Relaxed structures: AlB2N3

Biaxial strain was applied to AlB2N3 in the (010) plane. Positive strain is tensile. Indices refer to the conventional cell of the ordered crystal (Imm2). On the cubic axes of the simpler crystal in which B and Al aren't told apart, (010) is of the type {110}. The atoms and the rest of the lattice relaxed, so that the only stress is the imposed one.

AlB2N3 (Imm2), relaxed in optB88-vdW (SIESTA):
{"group": "Imm2", "cell": {"a": 2.746, "b": 8.248, "c": 3.947}, "sites": [["Al", "2b", 0, 0.5, 0.0014], ["B", "4d", 0, 0.1706, 0.9948], ["N", "2a", 0, 0, 0.8095], ["N", "4d", 0, 0.3143, 0.7247]]}

AlB2N3 (Imm2), -1% biaxial strain in the (010) plane, relaxed in r2SCAN (VASP):
{"group": "Imm2", "cell": {"a": 2.697, "b": 8.211, "c": 3.875}, "sites": [["Al", "2b", 0, 0.5, 0.9993], ["B", "4d", 0, 0.1707, 0.995], ["N", "2a", 0, 0, 0.8101], ["N", "4d", 0, 0.3141, 0.7253]]}

AlB2N3 (Imm2), -1% biaxial strain in the (010) plane, relaxed in PBEsol (Quantum ESPRESSO):
{"group": "Imm2", "cell": {"a": 2.689, "b": 8.213, "c": 3.878}, "sites": [["Al", "2b", 0, 0.5, 0.9984], ["B", "4d", 0, 0.1708, 0.9953], ["N", "2a", 0, 0, 0.8137], ["N", "4d", 0, 0.313, 0.7236]]}

AlB2N3 (Imm2), -1% biaxial strain in the (010) plane, relaxed in LAK (VASP):
{"group": "Imm2", "cell": {"a": 2.708, "b": 8.233, "c": 3.887}, "sites": [["Al", "2b", 0, 0.5, 0.9998], ["B", "4d", 0, 0.1706, 0.9949], ["N", "2a", 0, 0, 0.8086], ["N", "4d", 0, 0.3146, 0.7259]]}

AlB2N3 (Imm2), -1% biaxial strain in the (010) plane, relaxed in optB88-vdW (SIESTA):
{"group": "Imm2", "cell": {"a": 2.719, "b": 8.282, "c": 3.908}, "sites": [["Al", "2b", 0, 0.5, 0.9993], ["B", "4d", 0, 0.1707, 0.9952], ["N", "2a", 0, 0, 0.8103], ["N", "4d", 0, 0.3141, 0.725]]}

AlB2N3 (Imm2), +1% biaxial strain in the (010) plane, relaxed in r2SCAN (VASP):
{"group": "Imm2", "cell": {"a": 2.751, "b": 8.143, "c": 3.954}, "sites": [["Al", "2b", 0, 0.5, 0.9964], ["B", "4d", 0, 0.1705, 0.0062], ["N", "2a", 0, 0, 0.1914], ["N", "4d", 0, 0.3146, 0.2749]]}

AlB2N3 (Imm2), +1% biaxial strain in the (010) plane, relaxed in PBEsol (Quantum ESPRESSO):
{"group": "Imm2", "cell": {"a": 2.744, "b": 8.143, "c": 3.956}, "sites": [["Al", "2b", 0, 0.5, 0.9972], ["B", "4d", 0, 0.1707, 0.0056], ["N", "2a", 0, 0, 0.188], ["N", "4d", 0, 0.3135, 0.2768]]}

AlB2N3 (Imm2), +1% biaxial strain in the (010) plane, relaxed in LAK (VASP):
{"group": "Imm2", "cell": {"a": 2.763, "b": 8.17, "c": 3.965}, "sites": [["Al", "2b", 0, 0.5, 0.0039], ["B", "4d", 0, 0.1703, 0.9937], ["N", "2a", 0, 0, 0.8071], ["N", "4d", 0, 0.3151, 0.7258]]}

AlB2N3 (Imm2), +1% biaxial strain in the (010) plane, relaxed in optB88-vdW (SIESTA):
{"group": "Imm2", "cell": {"a": 2.774, "b": 8.217, "c": 3.987}, "sites": [["Al", "2b", 0, 0.5, 0.0033], ["B", "4d", 0, 0.1705, 0.9943], ["N", "2a", 0, 0, 0.8089], ["N", "4d", 0, 0.3145, 0.7246]]}

AlB2N3 (Imm2), +2% biaxial strain in the (010) plane, relaxed in r2SCAN (VASP):
{"group": "Imm2", "cell": {"a": 2.779, "b": 8.114, "c": 3.993}, "sites": [["Al", "2b", 0, 0.5, 0.9946], ["B", "4d", 0, 0.1703, 0.0069], ["N", "2a", 0, 0, 0.192], ["N", "4d", 0, 0.3148, 0.2748]]}

AlB2N3 (Imm2), +2% biaxial strain in the (010) plane, relaxed in PBEsol (Quantum ESPRESSO):
{"group": "Imm2", "cell": {"a": 2.771, "b": 8.112, "c": 3.996}, "sites": [["Al", "2b", 0, 0.5, 0.0047], ["B", "4d", 0, 0.1706, 0.9938], ["N", "2a", 0, 0, 0.8114], ["N", "4d", 0, 0.3137, 0.7231]]}

AlB2N3 (Imm2), +2% biaxial strain in the (010) plane, relaxed in LAK (VASP):
{"group": "Imm2", "cell": {"a": 2.79, "b": 8.142, "c": 4.005}, "sites": [["Al", "2b", 0, 0.5, 0.0056], ["B", "4d", 0, 0.1702, 0.9929], ["N", "2a", 0, 0, 0.8066], ["N", "4d", 0, 0.3153, 0.726]]}

AlB2N3 (Imm2), +2% biaxial strain in the (010) plane, relaxed in optB88-vdW (SIESTA):
{"group": "Imm2", "cell": {"a": 2.801, "b": 8.19, "c": 4.026}, "sites": [["Al", "2b", 0, 0.5, 0.0051], ["B", "4d", 0, 0.1704, 0.9936], ["N", "2a", 0, 0, 0.8083], ["N", "4d", 0, 0.3147, 0.7247]]}

AlB2N3 (Imm2), +2% biaxial strain in the (010) plane, other dimensions held, relaxed in r2SCAN (VASP):
{"group": "Imm2", "cell": {"a": 2.779, "b": 8.176, "c": 3.993}, "sites": [["Al", "2b", 0, 0.5, 0.9953], ["B", "4d", 0, 0.1704, 0.0069], ["N", "2a", 0, 0, 0.1919], ["N", "4d", 0, 0.3148, 0.2745]]}

AlB2N3 (Imm2), +2% biaxial strain in the (010) plane, other dimensions held, relaxed in PBEsol (Quantum ESPRESSO):
{"group": "Imm2", "cell": {"a": 2.771, "b": 8.176, "c": 3.996}, "sites": [["Al", "2b", 0, 0.5, 0.004], ["B", "4d", 0, 0.1706, 0.9938], ["N", "2a", 0, 0, 0.8115], ["N", "4d", 0, 0.3136, 0.7235]]}

AlB2N3 (Imm2), +2% biaxial strain in the (010) plane, other dimensions held, relaxed in LAK (VASP):
{"group": "Imm2", "cell": {"a": 2.79, "b": 8.2, "c": 4.005}, "sites": [["Al", "2b", 0, 0.5, 0.005], ["B", "4d", 0, 0.1702, 0.993], ["N", "2a", 0, 0, 0.8066], ["N", "4d", 0, 0.3153, 0.7262]]}

AlB2N3 (Imm2), +2% biaxial strain in the (010) plane, other dimensions held, relaxed in optB88-vdW (SIESTA):
{"group": "Imm2", "cell": {"a": 2.801, "b": 8.248, "c": 4.026}, "sites": [["Al", "2b", 0, 0.5, 0.0044], ["B", "4d", 0, 0.1704, 0.9936], ["N", "2a", 0, 0, 0.8084], ["N", "4d", 0, 0.3147, 0.7249]]}
